Relaxed structures: Ba2TiSnO6

In Ba2TiSnO6, every Ti atom was replaced by Zr or Pb. Each began in the structure of Ba2TiSnO6, and the atoms and the lattice relaxed within its symmetry.

Ba2ZrSnO6 (P4/mmm), held on the lattice of Ba2TiSnO6, relaxed in r2SCAN (VASP):
{"group": "P4/mmm", "cell": {"a": 4.074, "c": 8.114}, "sites": [["Ba", "2h", 0.5, 0.5, 0.2471], ["O", "2e", 0, 0.5, 0.5], ["O", "2f", 0, 0.5, 0], ["O", "2g", 0, 0, 0.247], ["Sn", "1a", 0, 0, 0], ["Zr", "1b", 0, 0, 0.5]]}
